Relaxed structures: MgO

Films of MgO with (11-20) faces were cut to different thicknesses. Each has the bulk's composition, and bare surfaces. The in-plane lattice was held at the bulk's, and all atoms relaxed.

The (11-20) surface of MgO (P63/mmc), 3.5 Å film, relaxed in PBE (VASP):
8
Lattice="4.2304 0 0 0 6.0915 0 0 0 14.7585" pbc="T T F"
O 1.058 1.024 6.494
O 3.173 5.068 6.494
Mg 3.173 0.944 6.607
Mg 1.058 5.148 6.607
Mg 1.058 2.102 8.152
Mg 3.173 3.989 8.152
O 3.173 2.022 8.265
O 1.058 4.069 8.265

The (11-20) surface of MgO (P63/mmc), 5.3 Å film, relaxed in PBE (VASP):
12
Lattice="4.2304 0 0 0 6.0915 0 0 0 16.517" pbc="T T F"
O 1.058 1.028 6.5
O 3.173 5.064 6.5
Mg 3.173 0.953 6.576
Mg 1.058 5.139 6.576
Mg 1.058 2.035 8.259
O 3.173 2.036 8.259
O 1.058 4.056 8.259
Mg 3.173 4.056 8.259
Mg 3.173 0.953 9.941
Mg 1.058 5.139 9.941
O 1.058 1.028 10.017
O 3.173 5.064 10.017

The (11-20) surface of MgO (P63/mmc), 7.0 Å film, relaxed in PBE (VASP):
16
Lattice="4.2304 0 0 0 6.0915 0 0 0 18.2755" pbc="T T F"
O 1.058 1.027 6.496
O 3.173 5.065 6.496
Mg 3.173 0.952 6.581
Mg 1.058 5.139 6.581
Mg 1.058 2.035 8.24
Mg 3.173 4.057 8.24
O 3.173 2.031 8.265
O 1.058 4.061 8.265
O 1.058 1.015 10.01
Mg 3.173 1.011 10.036
Mg 1.058 5.081 10.036
O 3.173 5.077 10.01
Mg 1.058 2.093 11.695
Mg 3.173 3.998 11.695
O 3.173 2.019 11.779
O 1.058 4.072 11.779

The (11-20) surface of MgO (P63/mmc), 8.8 Å film, relaxed in PBE (VASP):
20
Lattice="4.2304 0 0 0 6.0915 0 0 0 20.034" pbc="T T F"
O 1.058 1.026 6.496
O 3.173 5.065 6.496
Mg 3.173 0.953 6.578
Mg 1.058 5.138 6.578
Mg 1.058 2.034 8.242
Mg 3.173 4.058 8.242
O 3.173 2.033 8.261
O 1.058 4.059 8.261
O 1.058 1.02 10.017
Mg 3.173 1.014 10.017
Mg 1.058 5.078 10.017
O 3.173 5.072 10.017
Mg 1.058 2.034 11.792
O 3.173 2.033 11.773
O 1.058 4.059 11.773
Mg 3.173 4.058 11.792
O 1.058 1.026 13.538
Mg 3.173 0.953 13.456
Mg 1.058 5.138 13.456
O 3.173 5.065 13.538
